Relaxed structures: FePd2O6

One point defect at a time was put into a sheet of FePd2O6: Fe vacancy; Pd-on-Fe antisite. The perfect cell has 36 atoms. Its lattice was held, and the atoms relaxed.

A sheet of FePd2O6, spin-polarized, relaxed in r2SCAN:
36
Lattice="10.4196 0 0 -5.2098 9.0237 0 0 0 14.9287" pbc="T T F"
O 1.699 0 6.503
O 6.909 0 6.503
O -0.85 1.471 6.503
O 4.36 1.471 6.503
O 1.755 3.04 6.503
O 6.965 3.04 6.503
O -0.906 4.512 6.503
O 4.304 4.512 6.503
O -3.454 5.983 6.503
O 1.755 5.983 6.503
O -0.85 7.552 6.503
O 4.36 7.552 6.503
Fe 0 0 7.464
Fe 5.21 0 7.464
Pd 2.605 1.504 7.464
Pd 7.815 1.504 7.464
Pd 0 3.008 7.464
Pd 5.21 3.008 7.464
Fe -2.605 4.512 7.464
Fe 2.605 4.512 7.464
Pd 0 6.016 7.464
Pd 5.21 6.016 7.464
Pd -2.605 7.52 7.464
Pd 2.605 7.52 7.464
O 3.511 0 8.426
O 8.721 0 8.426
O 0.85 1.471 8.426
O 6.059 1.471 8.426
O -1.755 3.04 8.426
O 3.454 3.04 8.426
O 0.906 4.512 8.426
O 6.116 4.512 8.426
O -1.755 5.983 8.426
O 3.454 5.983 8.426
O -4.36 7.552 8.426
O 0.85 7.552 8.426

A sheet of FePd2O6, spin-polarized, relaxed in PBEsol (doubtful):
36
Lattice="10.2928 0 0 -5.1464 8.9139 0 0 0 14.9287" pbc="T T F"
O 1.634 0 6.518
O 6.781 0 6.518
O -0.817 1.415 6.518
O 4.329 1.415 6.518
O 1.756 3.042 6.518
O 6.903 3.042 6.518
O -0.939 4.457 6.518
O 4.207 4.457 6.518
O -3.39 5.872 6.518
O 1.756 5.872 6.518
O -0.817 7.499 6.518
O 4.329 7.499 6.518
Fe 0 0 7.464
Fe 5.146 0 7.464
Pd 2.573 1.486 7.464
Pd 7.72 1.486 7.464
Pd 0 2.971 7.464
Pd 5.146 2.971 7.464
Fe -2.573 4.457 7.464
Fe 2.573 4.457 7.464
Pd 0 5.943 7.464
Pd 5.146 5.943 7.464
Pd -2.573 7.428 7.464
Pd 2.573 7.428 7.464
O 3.512 0 8.411
O 8.659 0 8.411
O 0.817 1.415 8.411
O 5.963 1.415 8.411
O -1.756 3.042 8.411
O 3.39 3.042 8.411
O 0.939 4.457 8.411
O 6.086 4.457 8.411
O -1.756 5.872 8.411
O 3.39 5.872 8.411
O -4.329 7.499 8.411
O 0.817 7.499 8.411

A sheet of FePd2O6, spin-polarized, relaxed in r2SCAN+rVV10:
36
Lattice="10.3882 0 0 -5.1941 8.9965 0 0 0 14.9287" pbc="T T F"
O 1.693 0 6.499
O 6.888 0 6.499
O -0.847 1.467 6.499
O 4.347 1.467 6.499
O 1.75 3.032 6.499
O 6.944 3.032 6.499
O -0.904 4.498 6.499
O 4.291 4.498 6.499
O -3.444 5.965 6.499
O 1.75 5.965 6.499
O -0.847 7.53 6.499
O 4.347 7.53 6.499
Fe 0 0 7.464
Fe 5.194 0 7.464
Pd 2.597 1.499 7.464
Pd 7.791 1.499 7.464
Pd 0 2.999 7.464
Pd 5.194 2.999 7.464
Fe -2.597 4.498 7.464
Fe 2.597 4.498 7.464
Pd 0 5.998 7.464
Pd 5.194 5.998 7.464
Pd -2.597 7.497 7.464
Pd 2.597 7.497 7.464
O 3.501 0 8.43
O 8.695 0 8.43
O 0.847 1.467 8.43
O 6.041 1.467 8.43
O -1.75 3.032 8.43
O 3.444 3.032 8.43
O 0.904 4.498 8.43
O 6.098 4.498 8.43
O -1.75 5.965 8.43
O 3.444 5.965 8.43
O -4.347 7.53 8.43
O 0.847 7.53 8.43

A neutral Fe vacancy in a sheet of FePd2O6, 36-atom cell, spin-polarized, relaxed in r2SCAN:
35
Lattice="10.4196 0 0 -5.2098 9.0237 0 0 0 14.9287" pbc="T T F"
O 1.923 0 6.443
O -0.961 1.665 6.443
O 4.249 7.359 6.443
O 6.865 0 6.504
O 4.41 1.413 6.527
O 1.777 3.078 6.504
O 6.991 3.113 6.527
O -0.981 4.526 6.527
O 4.229 4.498 6.527
O -3.433 5.946 6.504
O 1.781 5.911 6.527
O -0.8 7.61 6.527
Fe 5.21 0 7.464
Pd 2.587 1.493 7.464
Pd 7.833 1.493 7.464
Pd 0 2.987 7.464
Pd 5.21 3.008 7.464
Fe -2.605 4.512 7.464
Fe 2.605 4.512 7.464
Pd 0 6.016 7.464
Pd 5.21 6.037 7.464
Pd -2.623 7.53 7.464
Pd 2.623 7.53 7.464
O 3.554 0 8.424
O 6.01 1.413 8.401
O -1.777 3.078 8.424
O 3.429 3.113 8.401
O 0.981 4.526 8.401
O 6.191 4.498 8.401
O -1.781 5.911 8.401
O 3.433 5.946 8.424
O 0.8 7.61 8.401
O 8.497 0 8.485
O 0.961 1.665 8.485
O -4.249 7.359 8.485

A neutral Fe vacancy in a sheet of FePd2O6, 36-atom cell, spin-polarized, relaxed in PBEsol:
35
Lattice="10.2928 0 0 -5.1464 8.9139 0 0 0 14.9287" pbc="T T F"
O 1.895 0 6.43
O -0.947 1.641 6.43
O 4.199 7.273 6.43
O 6.779 0 6.501
O 4.352 1.399 6.518
O 1.757 3.043 6.501
O 6.905 3.07 6.518
O 4.182 4.445 6.518
O -0.964 4.469 6.518
O 1.758 5.844 6.518
O -3.39 5.871 6.501
O -0.794 7.515 6.518
Fe 5.146 0 7.464
Pd 2.555 1.475 7.464
Pd 7.738 1.475 7.464
Pd 0 2.951 7.464
Pd 5.146 2.971 7.464
Fe -2.573 4.457 7.464
Fe 2.573 4.457 7.464
Pd 0 5.943 7.464
Pd 5.146 5.963 7.464
Pd -2.591 7.439 7.464
Pd 2.591 7.439 7.464
O 3.514 0 8.428
O 5.94 1.399 8.41
O -1.757 3.043 8.428
O 3.388 3.07 8.41
O 6.111 4.445 8.41
O 0.964 4.469 8.41
O -1.758 5.844 8.41
O 3.39 5.871 8.428
O 0.794 7.515 8.41
O 8.398 0 8.498
O 0.947 1.641 8.498
O -4.199 7.273 8.498

A neutral Fe vacancy in a sheet of FePd2O6, 36-atom cell, spin-polarized, relaxed in r2SCAN+rVV10:
35
Lattice="10.3882 0 0 -5.1941 8.9965 0 0 0 14.9287" pbc="T T F"
O 1.912 0 6.441
O -0.956 1.656 6.441
O 4.238 7.341 6.441
O 6.844 0 6.502
O 4.397 1.409 6.524
O 1.772 3.07 6.502
O 6.97 3.103 6.524
O -0.978 4.512 6.524
O 4.216 4.484 6.524
O -3.422 5.927 6.502
O 1.776 5.893 6.524
O -0.797 7.588 6.524
Fe 5.194 0 7.464
Pd 2.578 1.488 7.464
Pd 7.81 1.488 7.464
Pd 0 2.977 7.464
Pd 5.194 2.999 7.464
Fe -2.597 4.498 7.464
Fe 2.597 4.498 7.464
Pd 0 5.998 7.464
Pd 5.194 6.02 7.464
Pd -2.616 7.508 7.464
Pd 2.616 7.508 7.464
O 3.545 0 8.427
O 5.991 1.409 8.405
O -1.772 3.07 8.427
O 3.419 3.103 8.405
O 0.978 4.512 8.405
O 6.172 4.484 8.405
O -1.776 5.893 8.405
O 3.422 5.927 8.427
O 0.797 7.588 8.405
O 8.476 0 8.488
O 0.956 1.656 8.488
O -4.238 7.341 8.488

A neutral Pd-on-Fe antisite in a sheet of FePd2O6, 36-atom cell, spin-polarized, relaxed in r2SCAN (doubtful: the cells may differ in a second way, such as a distortion that only some of them made, so their differences needn't come from the stated change):
36
Lattice="10.4196 0 0 -5.2098 9.0237 0 0 0 14.9287" pbc="T T F"
O 1.749 0 6.477
O 6.837 0 6.546
O -0.875 1.515 6.477
O 4.364 1.505 6.478
O 6.934 3.027 6.478
O 1.791 3.103 6.546
O -0.878 4.532 6.478
O 4.331 4.492 6.478
O -3.418 5.921 6.546
O 1.724 5.997 6.478
O -0.846 7.518 6.478
O 4.335 7.509 6.477
Pd 0 0 7.464
Fe 5.21 0 7.464
Pd 2.632 1.52 7.464
Pd 7.787 1.52 7.464
Pd 0 3.039 7.464
Pd 5.21 3.008 7.464
Fe -2.605 4.512 7.464
Fe 2.605 4.512 7.464
Pd 0 6.016 7.464
Pd 5.21 5.984 7.464
Pd -2.578 7.504 7.464
Pd 2.578 7.504 7.464
O 3.583 0 8.383
O -1.791 3.103 8.383
O 3.418 5.921 8.383
O 8.67 0 8.451
O 0.875 1.515 8.451
O 6.056 1.505 8.451
O 3.486 3.027 8.451
O 0.878 4.532 8.451
O 6.088 4.492 8.451
O -1.724 5.997 8.451
O -4.335 7.509 8.451
O 0.846 7.518 8.451

A neutral Pd-on-Fe antisite in a sheet of FePd2O6, 36-atom cell, spin-polarized, relaxed in PBEsol (doubtful):
36
Lattice="10.2928 0 0 -5.1464 8.9139 0 0 0 14.9287" pbc="T T F"
O 1.736 0 6.474
O 6.768 0 6.52
O 4.34 1.417 6.507
O -0.868 1.503 6.474
O 6.896 3.05 6.507
O 1.762 3.052 6.52
O 4.203 4.447 6.507
O -0.943 4.467 6.507
O -3.384 5.862 6.52
O 1.75 5.864 6.507
O 4.279 7.411 6.474
O -0.807 7.497 6.507
Pd 0 0 7.464
Fe 5.146 0 7.464
Pd 2.6 1.501 7.464
Pd 7.693 1.501 7.464
Pd 0 3.002 7.464
Pd 5.146 2.971 7.464
Fe -2.573 4.457 7.464
Fe 2.573 4.457 7.464
Pd 0 5.943 7.464
Pd 5.146 5.912 7.464
Pd -2.547 7.413 7.464
Pd 2.547 7.413 7.464
O 3.524 0 8.408
O 5.953 1.417 8.422
O 3.397 3.05 8.422
O -1.762 3.052 8.408
O 6.089 4.447 8.422
O 0.943 4.467 8.422
O -1.75 5.864 8.422
O 3.384 5.862 8.408
O 0.807 7.497 8.422
O 8.557 0 8.455
O 0.868 1.503 8.455
O -4.279 7.411 8.455

A neutral Pd-on-Fe antisite in a sheet of FePd2O6, 36-atom cell, spin-polarized, relaxed in r2SCAN+rVV10 (doubtful: the cells may differ in a second way, such as a distortion that only some of them made, so their differences needn't come from the stated change):
36
Lattice="10.3882 0 0 -5.1941 8.9965 0 0 0 14.9287" pbc="T T F"
O 1.744 0 6.473
O 6.817 0 6.541
O -0.872 1.511 6.473
O 4.351 1.499 6.474
O 6.914 3.019 6.474
O 1.785 3.093 6.541
O -0.877 4.518 6.474
O 4.317 4.478 6.474
O -3.409 5.904 6.541
O 1.72 5.978 6.474
O -0.843 7.497 6.474
O 4.322 7.486 6.473
Pd 0 0 7.464
Fe 5.194 0 7.464
Pd 2.624 1.515 7.464
Pd 7.764 1.515 7.464
Pd 0 3.03 7.464
Pd 5.194 2.999 7.464
Fe -2.597 4.498 7.464
Fe 2.597 4.498 7.464
Pd 0 5.998 7.464
Pd 5.194 5.967 7.464
Pd -2.57 7.482 7.464
Pd 2.57 7.482 7.464
O 3.571 0 8.388
O -1.785 3.093 8.388
O 3.409 5.904 8.388
O 8.644 0 8.456
O 0.872 1.511 8.456
O 6.037 1.499 8.455
O 3.474 3.019 8.455
O 0.877 4.518 8.455
O 6.071 4.478 8.455
O -1.72 5.978 8.455
O -4.322 7.486 8.456
O 0.843 7.497 8.455
